Relaxed structures: NbGe2

One point defect at a time was put into NbGe2: Ge vacancy; Nb-on-Ge antisite; Ge-on-Nb antisite. The perfect cell has 27 atoms. Its lattice was held, and the atoms relaxed.

NbGe2 (P6422), relaxed in r2SCAN+D3(BJ)-ATM:
{"group": "P6_422", "cell": {"a": 4.959, "c": 6.754}, "sites": [["Ge", "6i", 0.1632, 0.3264, 0], ["Nb", "3c", 0, 0.5, "1/3"]]}

A neutral Ge vacancy in NbGe2 (P6422), 27-atom cell, relaxed in r2SCAN:
{"group": "C2", "cell": {"a": 14.437, "b": 8.625, "c": 8.408, "beta": 123.51}, "sites": [["Ge", "2a", 0, 0.8454, 0], ["Ge", "4c", 0.0281, 0.0874, 0.7416], ["Ge", "4c", 0.0289, 0.4123, 0.7295], ["Ge", "4c", 0.1345, 0.5786, 0.6036], ["Ge", "4c", 0.1362, 0.9221, 0.6137], ["Ge", "4c", 0.1586, 0.325, 0.3155], ["Ge", "4c", 0.1676, 0.664, 0.3356], ["Ge", "4c", 0.1905, 0.9244, 0.0544], ["Ge", "4c", 0.1976, 0.5815, 0.0638], ["Nb", "2a", 0, 0.5133, 0], ["Nb", "4c", 0.0303, 0.7459, 0.7271], ["Nb", "4c", 0.137, 0.2502, 0.6083], ["Nb", "4c", 0.1712, 0.9965, 0.3438], ["Nb", "4c", 0.2021, 0.2506, 0.0582]]}

A neutral Ge vacancy in NbGe2 (P6422), 27-atom cell, relaxed in PBEsol:
{"group": "C2", "cell": {"a": 14.382, "b": 8.56, "c": 8.368, "beta": 123.7}, "sites": [["Ge", "2a", 0, 0.8465, 0], ["Ge", "4c", 0.0277, 0.0882, 0.7428], ["Ge", "4c", 0.0289, 0.4129, 0.7291], ["Ge", "4c", 0.135, 0.5798, 0.6047], ["Ge", "4c", 0.1355, 0.9219, 0.6125], ["Ge", "4c", 0.1588, 0.3247, 0.3162], ["Ge", "4c", 0.1676, 0.6644, 0.3353], ["Ge", "4c", 0.192, 0.9224, 0.0555], ["Ge", "4c", 0.1971, 0.5816, 0.0627], ["Nb", "2a", 0, 0.5122, 0], ["Nb", "4c", 0.0298, 0.7466, 0.7267], ["Nb", "4c", 0.1371, 0.2502, 0.6087], ["Nb", "4c", 0.1712, 0.9962, 0.3429], ["Nb", "4c", 0.2008, 0.2499, 0.058]]}

A neutral Ge vacancy in NbGe2 (P6422), 27-atom cell, relaxed in r2SCAN+D3(BJ)-ATM:
{"group": "C2", "cell": {"a": 14.39, "b": 8.59, "c": 8.379, "beta": 123.55}, "sites": [["Ge", "2a", 0, 0.8463, 0], ["Ge", "4c", 0.0281, 0.0874, 0.742], ["Ge", "4c", 0.0289, 0.4124, 0.7294], ["Ge", "4c", 0.1345, 0.5787, 0.6036], ["Ge", "4c", 0.1362, 0.9221, 0.6136], ["Ge", "4c", 0.1586, 0.3253, 0.3156], ["Ge", "4c", 0.1676, 0.664, 0.3355], ["Ge", "4c", 0.1907, 0.924, 0.0543], ["Ge", "4c", 0.1976, 0.5814, 0.0639], ["Nb", "2a", 0, 0.5132, 0], ["Nb", "4c", 0.0302, 0.7459, 0.7272], ["Nb", "4c", 0.1369, 0.25, 0.6081], ["Nb", "4c", 0.1711, 0.9968, 0.3433], ["Nb", "4c", 0.2017, 0.2503, 0.0583]]}

A neutral Nb-on-Ge antisite in NbGe2 (P6422), 27-atom cell, relaxed in r2SCAN:
27
Lattice="-2.4898 -4.3124 6.7753 4.9796 0 6.7753 -2.4898 4.3124 6.7753" pbc="T T T"
Nb -1.209 -2.136 4.413
Ge 1.209 -0.71 4.494
Ge -1.203 0.688 4.533
Nb 2.473 -0.007 6.723
Nb -2.49 -2.821 6.775
Ge -0.046 -1.453 6.766
Nb -2.49 0.024 6.775
Ge 0.005 1.395 6.785
Ge -2.49 2.902 6.775
Nb 1.256 -2.147 9.009
Ge -1.237 -0.752 9.033
Ge 3.773 -0.66 8.969
Ge 1.229 0.7 9.032
Nb -1.241 2.147 9.031
Ge -1.268 -3.587 9.052
Ge 1.268 -3.587 11.274
Nb -1.256 -2.147 11.317
Ge 1.237 -0.752 11.293
Ge -1.229 0.7 11.294
Nb 1.241 2.147 11.295
Ge -3.773 -0.66 11.357
Ge -0.005 1.395 13.541
Ge 0.046 -1.453 13.56
Nb -2.473 -0.007 13.603
Ge -1.209 -0.71 15.832
Ge 1.203 0.688 15.793
Nb 1.209 -2.136 15.913

A neutral Nb-on-Ge antisite in NbGe2 (P6422), 27-atom cell, relaxed in PBEsol:
27
Lattice="-2.4711 -4.2801 6.7531 4.9422 0 6.7531 -2.4711 4.2801 6.7531" pbc="T T T"
Nb -1.204 -2.123 4.406
Ge 1.208 -0.71 4.479
Ge -1.199 0.687 4.518
Ge -0.04 -1.443 6.741
Nb 2.457 -0.006 6.704
Nb -2.471 -2.796 6.753
Nb -2.471 0.023 6.753
Ge 0.006 1.392 6.762
Ge -2.471 2.881 6.753
Ge 3.736 -0.664 8.947
Ge -1.258 -3.558 9.018
Nb 1.245 -2.132 8.982
Ge -1.229 -0.744 9.004
Ge 1.222 0.698 9.002
Nb -1.234 2.13 8.998
Ge 1.258 -3.558 11.241
Nb -1.245 -2.132 11.278
Ge -3.736 -0.664 11.313
Ge 1.229 -0.744 11.255
Ge -1.222 0.698 11.257
Nb 1.234 2.13 11.261
Ge 0.04 -1.443 13.518
Ge -0.006 1.392 13.497
Nb -2.457 -0.006 13.555
Ge 1.199 0.687 15.741
Ge -1.208 -0.71 15.78
Nb 1.204 -2.123 15.853

A neutral Nb-on-Ge antisite in NbGe2 (P6422), 27-atom cell, relaxed in r2SCAN+D3(BJ)-ATM:
27
Lattice="-2.4797 -4.295 6.7539 4.9595 0 6.7539 -2.4797 4.295 6.7539" pbc="T T T"
Nb -1.205 -2.127 4.399
Ge 1.203 -0.706 4.48
Ge -1.197 0.685 4.519
Ge -0.044 -1.445 6.743
Nb 2.462 -0.009 6.702
Nb -2.48 -2.814 6.754
Nb -2.48 0.025 6.754
Ge 0.006 1.389 6.764
Ge -2.48 2.888 6.754
Ge 3.758 -0.657 8.941
Ge -1.262 -3.573 9.025
Nb 1.251 -2.138 8.98
Ge -1.231 -0.747 9.004
Ge 1.223 0.697 9.004
Nb -1.235 2.139 9.003
Ge 1.262 -3.573 11.237
Nb -1.251 -2.138 11.282
Ge -3.758 -0.657 11.321
Ge 1.231 -0.747 11.257
Ge -1.223 0.697 11.258
Nb 1.235 2.139 11.259
Ge 0.044 -1.445 13.518
Ge -0.006 1.389 13.497
Nb -2.462 -0.009 13.56
Ge 1.197 0.685 15.743
Ge -1.203 -0.706 15.782
Nb 1.205 -2.127 15.862

A neutral Ge-on-Nb antisite in NbGe2 (P6422), 27-atom cell, relaxed in r2SCAN:
27
Lattice="-2.4898 -4.3124 6.7753 4.9796 0 6.7753 -2.4898 4.3124 6.7753" pbc="T T T"
Nb -1.231 -2.118 4.482
Ge 1.219 -0.675 4.506
Ge -1.233 0.737 4.51
Ge 0 -1.457 6.775
Nb 2.518 0.013 6.779
Ge 0 1.171 6.775
Ge -1.219 -0.675 9.045
Ge 3.776 -0.663 9.044
Ge 1.233 0.737 9.041
Nb -1.179 2.225 8.992
Ge -1.181 -3.536 9.07
Nb 1.231 -2.118 9.069
Ge -3.787 -0.649 11.244
Ge 1.243 -3.543 11.311
Nb -1.31 -2.087 11.334
Ge 1.204 -0.663 11.282
Ge -1.309 0.777 11.256
Nb 1.228 2.176 11.296
Ge 2.498 -2.862 13.527
Ge 0.106 -1.487 13.529
Nb 2.462 0.013 13.547
Ge -2.49 -0.516 13.551
Ge -0.008 1.451 13.574
Ge 2.384 2.826 13.572
Nb 1.262 -2.136 15.805
Ge 1.247 0.77 15.79
Ge -1.193 -0.649 15.857

A neutral Ge-on-Nb antisite in NbGe2 (P6422), 27-atom cell, relaxed in PBEsol:
27
Lattice="-2.4711 -4.2801 6.7531 4.9422 0 6.7531 -2.4711 4.2801 6.7531" pbc="T T T"
Nb -1.229 -2.109 4.474
Ge 1.213 -0.68 4.496
Ge -1.229 0.731 4.498
Ge 0 -1.429 6.753
Nb 2.493 0.004 6.758
Ge 0 1.209 6.753
Ge -1.183 -3.517 9.045
Nb 1.229 -2.109 9.032
Ge -1.213 -0.68 9.01
Ge 3.742 -0.671 9.013
Ge 1.229 0.731 9.008
Nb -1.177 2.2 8.968
Ge -3.758 -0.667 11.208
Ge 1.201 -0.671 11.246
Ge -1.288 0.763 11.214
Ge 1.226 -3.526 11.269
Nb -1.294 -2.08 11.291
Nb 1.216 2.15 11.265
Ge 2.472 -2.851 13.483
Ge 0.087 -1.471 13.49
Ge -2.471 -0.367 13.506
Nb 2.449 0.004 13.501
Ge 0 1.43 13.53
Ge 2.384 2.809 13.522
Nb 1.255 -2.13 15.748
Ge 1.246 0.754 15.743
Ge -1.184 -0.667 15.805

A neutral Ge-on-Nb antisite in NbGe2 (P6422), 27-atom cell, relaxed in r2SCAN+D3(BJ)-ATM:
27
Lattice="-2.4797 -4.295 6.7539 4.9595 0 6.7539 -2.4797 4.295 6.7539" pbc="T T T"
Nb -1.227 -2.109 4.469
Ge 1.213 -0.672 4.492
Ge -1.228 0.734 4.496
Ge -2.47 -2.854 6.731
Ge 0 -1.452 6.754
Nb 2.507 0.011 6.758
Ge 0 1.17 6.754
Ge -1.176 -3.522 9.038
Nb 1.227 -2.109 9.039
Ge -1.213 -0.672 9.016
Ge 3.762 -0.661 9.015
Ge 1.228 0.734 9.012
Nb -1.175 2.216 8.965
Ge 1.197 -0.661 11.247
Ge -3.772 -0.647 11.211
Ge -1.304 0.773 11.224
Ge 1.238 -3.529 11.275
Nb -1.305 -2.079 11.297
Nb 1.222 2.168 11.261
Ge 0.103 -1.479 13.487
Ge -2.48 -0.504 13.508
Nb 2.452 0.011 13.504
Ge -0.009 1.441 13.531
Ge 2.377 2.816 13.528
Ge 1.241 0.766 15.741
Nb 1.257 -2.127 15.755
Ge -1.187 -0.647 15.805
